Relaxed structures: Cs2LiInI6

In Cs2LiInI6, every I atom was replaced by Cl or Br. Each began in the structure of Cs2LiInI6, and the atoms and the lattice relaxed within its symmetry.

Cs2LiInBr6 (P4/mmm), held on the lattice of Cs2LiInI6, relaxed in PBEsol (VASP):
{"group": "P4/mmm", "cell": {"a": 5.892, "c": 11.804}, "sites": [["Br", "2e", 0, 0.5, 0.5], ["Br", "2f", 0, 0.5, 0], ["Br", "2g", 0, 0, 0.2152], ["Cs", "2h", 0.5, 0.5, 0.2973], ["In", "1a", 0, 0, 0], ["Li", "1b", 0, 0, 0.5]]}
